Crystal record: PdCuSn2 (P-3m1)

PdCuSn2 was built from AuCuSn2 (P-3m1; itself made from AuSn by substitution) by replacing Au by Pd.

Method
Structure relaxed by PBEsol in the program VASP. Relaxed separately: the machine-learned potential SevenNet-0.

Computing times, on virtual CPUs of a shared server
Method | k-points | One run
PBEsol (VASP) | 11×11×8 | 2.3 min on 1 CPU
SevenNet-0 | n/a | under 1 s on 1 CPU
One run is the wall time to compute the 4-atom cell from scratch, at fixed geometry with those k-points, plus any analysis of its bands, orbitals and charges, which differs between methods.

The density of states is a broadened average over interpolated bands, and can be 20% or more from the value at the Fermi level itself. The Fermi velocity is from interpolated bands, which at times puts it 10 to 20% too low.

Structure
The crystal is trigonal, P-3m1 (No. 164), with a = 4.076 Å, c = 5.285 Å. Its sites are Cu 1a (0, 0, 0); Sn 2d (1/3, 2/3, 0.243); Pd 1b (0, 0, 1/2).

Properties
Property | Method and value
Formation energy (eV/atom) | PBEsol gives −0.314, SevenNet-0 gives −0.294
Volume per atom (Å³) | PBEsol gives 19.01, SevenNet-0 gives 19.95
Bulk modulus (GPa) | SevenNet-0 gives 90
Density of states at E_F (states/eV per atom) | PBEsol gives 0.33
Highest phonon at Γ (cm⁻¹) | SevenNet-0 gives 206
Mean Fermi velocity (10⁵ m/s) | PBEsol gives 10.2

It has no band gap in PBEsol.

Stability
At 0 K, local-orbital PBE in the program SIESTA finds no imaginary vibration at the zone centre.